Relaxed structures: NbVP

In NbVP, every Nb atom was replaced by Ti, Mo or Hf. Each began in the structure of NbVP, and the atoms and the lattice relaxed within its symmetry.

NbVP (P-62m), relaxed in r2SCAN:
{"group": "P-62m", "cell": {"a": 6.568, "c": 3.344}, "sites": [["Nb", "3f", 0, 0.4062, 0], ["P", "1a", 0, 0, 0], ["P", "2d", "1/3", "2/3", 0.5], ["V", "3g", 0, 0.7476, 0.5]]}

TiVP (P-62m), relaxed in r2SCAN:
{"group": "P-62m", "cell": {"a": 6.486, "c": 3.322}, "sites": [["P", "1a", 0, 0, 0], ["P", "2d", "1/3", "2/3", 0.5], ["Ti", "3f", 0, 0.4062, 0], ["V", "3g", 0, 0.7454, 0.5]]}

MoVP (P-62m), unstable to distortion according to a learned potential, relaxed in r2SCAN:
{"group": "P-62m", "cell": {"a": 6.523, "c": 3.213}, "sites": [["Mo", "3f", 0, 0.3969, 0], ["P", "1a", 0, 0, 0], ["P", "2d", "1/3", "2/3", 0.5], ["V", "3g", 0, 0.7415, 0.5]]}

HfVP (P-62m), spin-polarized, relaxed in r2SCAN (doubtful):
{"group": "P-62m", "cell": {"a": 6.706, "c": 3.484}, "sites": [["Hf", "3f", 0, 0.4056, 0], ["P", "1a", 0, 0, 0], ["P", "2d", "1/3", "2/3", 0.5], ["V", "3g", 0, 0.7509, 0.5]]}

MoVP (P-62m), held on the lattice of NbVP, relaxed in PBEsol:
{"group": "P-62m", "cell": {"a": 6.533, "c": 3.314}, "sites": [["Mo", "3f", 0, 0.3976, 0], ["P", "1a", 0, 0, 0], ["P", "2d", "1/3", "2/3", 0.5], ["V", "3g", 0, 0.7435, 0.5]]}

MoVP (P-62m), held on the lattice of NbVP, relaxed in r2SCAN:
{"group": "P-62m", "cell": {"a": 6.569, "c": 3.344}, "sites": [["Mo", "3f", 0, 0.3968, 0], ["P", "1a", 0, 0, 0], ["P", "2d", "1/3", "2/3", 0.5], ["V", "3g", 0, 0.7438, 0.5]]}
